Crystal record: Cd2Mg4Se3Te3 (P3m1)

Cd2Mg4Se3Te3 was built from Cd2Zn4Se3Te3 (P3m1; itself made from ZnTe by substitution) by replacing Zn by Mg.

Structure relaxed by PBEsol in the program VASP. Relaxed separately: the hybrid HSE06 (VASP), the machine-learned potential PET-OMat-S and r2SCAN (VASP).

Computing times, on virtual CPUs of a shared Intel Xeon server
Method | k-points | One run
PBEsol (VASP) | 7×7×1 | 1.7 min on 1 CPU
r2SCAN (VASP) | 7×7×1 | 3.6 min on 2 CPUs
MS-B86bl (VASP) | 7×7×1 | 4.5 min on 2 CPUs
M06-SX (VASP) | 4×4×1 | 3.2 min on 8 CPUs
HSE06 (VASP) | 4×4×1 | 2.1 min on 16 CPUs
PET-OMat-S | n/a | under 1 s on 1 CPU
One run is the wall time to compute the 12-atom cell from scratch, at fixed geometry with those k-points, plus any analysis of its bands, orbitals and charges, which differs between methods. Semilocal runs correct the energies, forces and stresses of HSE06 (VASP) for a coarse k-mesh, and a single run's time leaves them out.

Spin-orbit coupling is left out of the properties listed below, though the crystal holds Te. The HSE06 k-mesh is coarse, which can put its gap about 0.1 eV off.

The crystal is trigonal (P3m1). Its primitive cell in POSCAR format:
Cd2Mg4Se3Te3
1.0
4.4015 0 0
-2.2008 3.8118 0
0 0 21.5394
Mg Se Cd Te
4 3 2 3
Direct
0.6667 0.3333 0.0652
0.3333 0.6667 0.423
0.6667 0.3333 0.6007
0.3333 0.6667 0.9129
0 0 0.6327
0.3333 0.6667 0.7936
0.6667 0.3333 0.9458
0 0 0.2428
0 0 0.7554
0 0 0.1131
0.3333 0.6667 0.2938
0.6667 0.3333 0.4712

At 0 K, PBEsol finds a vibration that is very soft or unstable, though r2SCAN finds no imaginary vibration at the zone centre.

Property | PBEsol | HSE06 | PET-OMat-S | r2SCAN
Band gap (eV) | 0.71 | 1.58 | n/a | 1.22
Formation energy (eV/atom) | −0.813 | −1.017 | −0.869 | n/a
Volume per atom (Å³) | 30.12 | 30.56 | 31.39 | 30.52
Bulk modulus (GPa) | 43 | n/a | 39 | 44
Harmonic-mean electron mass (m_e) | 0.145 | n/a | n/a | n/a
Harmonic-mean hole mass (m_e) | 0.34 | n/a | n/a | n/a
Shear modulus (GPa) | 14 | n/a | 14 | 15

In PBEsol the gap is direct; the valence edge is mainly Te p; the conduction edge is mainly Cd s and Se s.